Relaxed structures: Hf4Zr2C3N3

One point defect at a time was put into Hf4Zr2C3N3: N vacancy (site 2 of 3); Hf vacancy (site 3 of 4). The perfect cell has 24 atoms. Its lattice was held, and the atoms relaxed.

Hf4Zr2C3N3 (Pmm2), relaxed in r2SCAN+SOC:
{"group": "Pmm2", "cell": {"a": 3.256, "b": 4.602, "c": 9.771}, "sites": [["C", "1b", 0, 0.5, 0.331], ["C", "1c", 0.5, 0, 0.499], ["C", "1c", 0.5, 0, 0.8329], ["Hf", "1a", 0, 0, 0.3363], ["Hf", "1a", 0, 0, 0.6659], ["Hf", "1d", 0.5, 0.5, 0.1696], ["Hf", "1d", 0.5, 0.5, 0.4986], ["N", "1b", 0, 0.5, 0.0033], ["N", "1b", 0, 0.5, 0.6654], ["N", "1c", 0.5, 0, 0.168], ["Zr", "1a", 0, 0, 0.9973], ["Zr", "1d", 0.5, 0.5, 0.8326]]}

A neutral N vacancy (site 2 of 3) in Hf4Zr2C3N3 (Pmm2), 24-atom cell, relaxed in r2SCAN:
23
Lattice="3.2583 4.6028 0 3.2583 -4.6028 0 -3.2583 0 -9.775" pbc="T T T"
Zr -3.23 0 -9.723
Zr -0.028 0 -9.723
Zr 1.629 -2.277 -8.156
C -1.629 0 -8.153
Zr 1.629 2.277 -8.156
C 1.629 0 -8.138
N 0 -2.301 -6.513
Hf 0.001 0 -6.511
Hf 3.257 0 -6.511
N 0 2.301 -6.513
Hf 1.629 -2.33 -4.859
C 1.629 0 -4.867
C 4.888 0 -4.879
Hf 1.629 2.33 -4.859
Hf 0.036 0 -3.327
Hf 3.223 0 -3.327
C 3.258 -2.301 -3.24
C 3.258 2.301 -3.24
N 1.629 0 -1.655
Hf 1.629 -2.179 -1.644
Hf 1.629 2.179 -1.644
N 3.258 -2.301 -0.011
N 3.258 2.301 -0.011

A neutral N vacancy (site 2 of 3) in Hf4Zr2C3N3 (Pmm2), 24-atom cell, relaxed in PBEsol:
23
Lattice="3.2365 4.5712 0 3.2365 -4.5712 0 -3.2365 0 -9.7118" pbc="T T T"
Zr -3.207 0 -9.661
Zr -0.03 0 -9.661
Zr 1.618 -2.26 -8.1
C -1.618 0 -8.105
C 1.618 0 -8.091
Zr 1.618 2.26 -8.1
N 0 -2.286 -6.471
Hf 0.001 0 -6.469
Hf 3.236 0 -6.469
N 0 2.286 -6.471
Hf 1.618 -2.312 -4.837
C 1.618 0 -4.834
C 4.855 0 -4.845
Hf 1.618 2.312 -4.837
Hf 0.034 0 -3.303
Hf 3.203 0 -3.303
C 3.237 -2.286 -3.218
C 3.237 2.286 -3.218
Hf 1.618 -2.164 -1.629
N 1.618 0 -1.642
Hf 1.618 2.164 -1.629
N 3.237 -2.286 -0.009
N 3.237 2.286 -0.009

A neutral N vacancy (site 2 of 3) in Hf4Zr2C3N3 (Pmm2), 24-atom cell, relaxed in r2SCAN+SOC:
23
Lattice="3.2561 4.6015 0 3.2561 -4.6015 0 -3.2561 0 -9.7714" pbc="T T T"
Zr -3.228 0 -9.72
Zr -0.028 0 -9.72
Zr 1.628 -2.276 -8.153
Zr 1.628 2.276 -8.153
C -1.628 0 -8.15
C 1.628 0 -8.134
N 0 -2.301 -6.509
Hf 0.001 0 -6.508
Hf 3.255 0 -6.508
N 0 2.301 -6.509
Hf 1.628 -2.329 -4.857
C 1.628 0 -4.865
C 4.884 0 -4.877
Hf 1.628 2.329 -4.857
Hf 0.035 0 -3.326
Hf 3.221 0 -3.326
C 3.256 -2.301 -3.239
C 3.256 2.301 -3.239
N 1.628 0 -1.655
Hf 1.628 -2.179 -1.645
Hf 1.628 2.179 -1.645
N 3.256 -2.301 -0.012
N 3.256 2.301 -0.012

A neutral Hf vacancy (site 3 of 4) in Hf4Zr2C3N3 (Pmm2), 24-atom cell, relaxed in r2SCAN:
23
Lattice="3.2583 4.6028 0 3.2583 -4.6028 0 -3.2583 0 -9.775" pbc="T T T"
Zr 3.258 0 -9.753
C -1.618 0 -8.161
C 1.618 0 -8.161
Zr 1.629 -2.301 -8.127
Zr 1.629 2.301 -8.127
N 0 -2.317 -6.509
Hf 0 0 -6.516
N 0 2.317 -6.509
Hf 3.258 0 -6.406
C -1.569 0 -4.964
C 1.569 0 -4.964
Hf 1.629 -2.301 -4.832
Hf 1.629 2.301 -4.832
Hf 0 0 -3.297
C 3.258 -2.404 -3.228
C 3.258 2.404 -3.228
Hf 1.629 -2.301 -1.718
Hf 1.629 2.301 -1.718
N 1.553 0 -1.518
N 4.964 0 -1.518
Zr 3.258 0 -0.107
N 3.258 -2.294 -0.026
N 3.258 2.294 -0.026

A neutral Hf vacancy (site 3 of 4) in Hf4Zr2C3N3 (Pmm2), 24-atom cell, relaxed in PBEsol:
23
Lattice="3.2365 4.5712 0 3.2365 -4.5712 0 -3.2365 0 -9.7118" pbc="T T T"
Zr 3.237 0 -9.692
Zr 1.618 -2.286 -8.077
C -1.607 0 -8.105
C 1.607 0 -8.105
Zr 1.618 2.286 -8.077
N 0 -2.297 -6.468
Hf 0 0 -6.475
N 0 2.297 -6.468
Hf 3.237 0 -6.382
C -1.567 0 -4.921
C 1.567 0 -4.921
Hf 1.618 -2.286 -4.809
Hf 1.618 2.286 -4.809
Hf 0 0 -3.259
C 3.237 -2.378 -3.211
C 3.237 2.378 -3.211
Hf 1.618 -2.286 -1.694
Hf 1.618 2.286 -1.694
N 1.546 0 -1.522
N 4.928 0 -1.522
Zr 3.237 0 -0.104
N 3.237 -2.281 -0.023
N 3.237 2.281 -0.023

A neutral Hf vacancy (site 3 of 4) in Hf4Zr2C3N3 (Pmm2), 24-atom cell, relaxed in r2SCAN+SOC:
23
Lattice="3.2561 4.6015 0 3.2561 -4.6015 0 -3.2561 0 -9.7714" pbc="T T T"
Zr 3.256 0 -9.749
C -1.616 0 -8.157
C 1.616 0 -8.157
Zr 1.628 -2.301 -8.124
Zr 1.628 2.301 -8.124
N 0 -2.317 -6.506
Hf 0 0 -6.513
N 0 2.317 -6.506
Hf 3.256 0 -6.403
C -1.568 0 -4.962
C 1.568 0 -4.962
Hf 1.628 -2.301 -4.83
Hf 1.628 2.301 -4.83
Hf 0 0 -3.297
C 3.256 -2.404 -3.227
C 3.256 2.404 -3.227
Hf 1.628 -2.301 -1.718
Hf 1.628 2.301 -1.718
N 1.552 0 -1.518
N 4.96 0 -1.518
Zr 3.256 0 -0.106
N 3.256 -2.293 -0.027
N 3.256 2.293 -0.027
